Ru5Mo3 (R32)

This crystal was modelled from W5Mo3 (R32; itself made from W by substitution) by replacing W by Ru.

Structure relaxed by PBEsol in the program Quantum ESPRESSO. Relaxed separately: the machine-learned potential PET-OMat-S.

Computing times, on virtual CPUs of a shared Intel Xeon server
Method | k-points | One run
PBEsol (Quantum ESPRESSO) | 7×7×7 | 2.5 min on 8 CPUs
PET-OMat-S | n/a | under 1 s on 1 CPU
One run is the wall time to compute the 8-atom cell from scratch, at fixed geometry with those k-points, plus any analysis of its bands, orbitals and charges, which differs between methods.

In a related crystal, the density of states at E_F still moved on a denser k-mesh. The density of states is a broadened average over interpolated bands, and can be 20% or more from the value at the Fermi level itself.

The crystal is trigonal (R32). Its primitive cell in POSCAR format:
Ru5Mo3
1.0
3.403 1.9647 2.8625
-3.403 1.9647 2.8625
0 -3.9295 2.8625
Mo Ru
3 5
Direct
0.5 0.7534 0.2466
0.7534 0.2466 0.5
0.2466 0.5 0.7534
0 0.7641 0.2359
0.7641 0.2359 0
0.2359 0 0.7641
0.7514 0.7514 0.7514
0.2486 0.2486 0.2486

Property | Method and value
Formation energy (eV/atom) | PBEsol gives 0.134, PET-OMat-S gives 0.133
Volume per atom (Å³) | PBEsol gives 14.35, PET-OMat-S gives 14.76
Bulk modulus (GPa) | PET-OMat-S gives 264
Density of states at E_F (states/eV per atom) | PBEsol gives 1.00

It has no band gap in PBEsol, and the states at the Fermi level are mainly Ru d and Mo d.

At 0 K, PET-OMat-S finds no imaginary vibration in a supercell of 64 atoms. In PBEsol it is unstable against its elements.